ScZrS (P4/nmm)

The starting structure is a calculated one from the Alexandria database (agm005620175).

Method
The DFT code relaxed the cell in r2SCAN, with the DFT code's soft PAW datasets, plane waves to 500 eV, Gaussian smearing of 0.1 eV. A copy was also relaxed with the hybrid HSE06.

Computing times, on virtual CPUs of a shared AMD EPYC server
Method | k-points | One run
r2SCAN | 11×11×5 | 48 s on 1 CPU
r2SCAN (second run) | 11×11×5 | 29 s on 1 CPU
HSE06 | 9×9×4 | 51 s on 4 CPUs
HISS | 9×9×4 | 51 s on 4 CPUs
One run is the wall time to compute the 6-atom cell from scratch, at fixed geometry with those k-points, plus any analysis of its bands, orbitals and charges, which differs between methods.

The formation energy's elemental references include the S8 molecule. The plasma energy is the unscreened one, from the bands' slopes on the Fermi surface, which was sampled on a fine grid of its own, and not on the k-mesh. It is not the plasmon's energy, which is shifted by transitions between bands. Among metals that have been measured, Drude fits to optical data mostly come within 10% of such values for simple and noble metals. They are up to about 40% lower for transition metals and their compounds, and lower still for strongly correlated ones. The mean over directions is a root mean square, and can be far from the value in any one direction: here the values in the basal plane and along c differ by a factor of up to 2.2. The product ρλ of resistivity and mean free path follows from the Fermi surface alone, which was sampled on a fine grid of its own, and not on the k-mesh. It assumes one mean free path λ for all electrons, and gives neither ρ nor λ by itself. The smaller it is, the less resistivity a thin film's or wire's surfaces add. As a guide to real films it is rough: among metals that have been measured, fits to resistivity against thickness match it for some, and are larger for most, at times tenfold. The mean over directions is a harmonic one, and can be far from the value in any one direction: here the values in the basal plane and along c differ by a factor of up to 4.4. HSE06 tends to make a metal's bands too wide and its moments too large, so a GGA is often nearer to measurement. A review of the runs doubts the Drude plasma energy (mean over directions) and resistivity times mean free path, ρλ (mean over directions) from r2SCAN, as the cell may not be fully relaxed.

Structure
{"space_group": "P4/nmm (No. 129, origin choice 1)", "abc_angstrom": [3.629, 3.629, 9.23], "angles": [90, 90, 90], "sites": [["S", "2c", 0, 0.5, 0.1293], ["Sc", "2c", 0.5, 0, 0.1501], ["Zr", "2c", 0, 0.5, 0.409]]}

Stability
At 0 K, PBEsol in a DFT program finds an imaginary vibration in a supercell of 192 atoms, which may only come from too few k-points.

Properties
Formation energy (eV/atom): r2SCAN gives −1.363, HSE06 gives −1.305
Volume per atom (Å³): r2SCAN gives 20.26, HSE06 gives 20.04
Drude plasma energy (mean over directions), in eV: r2SCAN gives 3.43
Resistivity times mean free path, ρλ (mean over directions), in 10⁻¹⁶ Ω m²: r2SCAN gives 17.6

It has no band gap in r2SCAN, and the states at the Fermi level are mainly Zr d and Sc d. It has none in HSE06 or HISS either.